Relaxed structures: CuInO2

In CuInO2, one O atom in 14 was replaced by N, F or Cl. All runs used one cell of 28 atoms, in which the atoms and the lattice relaxed.

N substituting for O in CuInO2 (R-3m), 1 in 14, spin-polarized, relaxed in PBEsol (Quantum ESPRESSO):
{"group": "R3", "cell": {"a": 8.719, "c": 17.319}, "sites": [["Cu", "3a", 0, 0, 0.9989], ["Cu", "9b", 0.0439, 0.8031, 0.6659], ["Cu", "9b", 0.1417, 0.4332, 0.0004], ["In", "3a", 0, 0, 0.4989], ["In", "9b", 0.0486, 0.8107, 0.1659], ["In", "9b", 0.1464, 0.4328, 0.503], ["N", "3a", 0, 0, 0.8958], ["O", "3a", 0, 0, 0.1047], ["O", "9b", 0.042, 0.8087, 0.5611], ["O", "9b", 0.0487, 0.8044, 0.7701], ["O", "9b", 0.1371, 0.4287, 0.1056], ["O", "9b", 0.1453, 0.4332, 0.8953]]}

F substituting for O in CuInO2 (R-3m), 1 in 14, relaxed in PBEsol (Quantum ESPRESSO):
{"group": "R3", "cell": {"a": 8.782, "c": 17.394}, "sites": [["Cu", "3a", 0, 0, 0.0067], ["Cu", "9b", 0.0558, 0.8128, 0.6666], ["Cu", "9b", 0.1422, 0.4175, 0.9994], ["F", "3a", 0, 0, 0.8985], ["In", "3a", 0, 0, 0.5015], ["In", "9b", 0.0443, 0.8064, 0.1705], ["In", "9b", 0.134, 0.4172, 0.4918], ["O", "3a", 0, 0, 0.1108], ["O", "9b", 0.0476, 0.8132, 0.7725], ["O", "9b", 0.0549, 0.8118, 0.5612], ["O", "9b", 0.1363, 0.4215, 0.8946], ["O", "9b", 0.1539, 0.4275, 0.1043]]}

Cl substituting for O in CuInO2 (R-3m), 1 in 14, relaxed in PBEsol (Quantum ESPRESSO):
{"group": "R3", "cell": {"a": 8.835, "c": 17.599}, "sites": [["Cl", "3a", 0, 0, 0.908], ["Cu", "3a", 0, 0, 0.023], ["Cu", "9b", 0.0583, 0.8157, 0.6646], ["Cu", "9b", 0.142, 0.4144, 0.9984], ["In", "3a", 0, 0, 0.5], ["In", "9b", 0.0416, 0.8018, 0.1758], ["In", "9b", 0.1272, 0.409, 0.4834], ["O", "3a", 0, 0, 0.1239], ["O", "9b", 0.0487, 0.811, 0.7697], ["O", "9b", 0.0585, 0.8171, 0.5596], ["O", "9b", 0.1291, 0.4168, 0.8945], ["O", "9b", 0.1618, 0.4255, 0.1024]]}
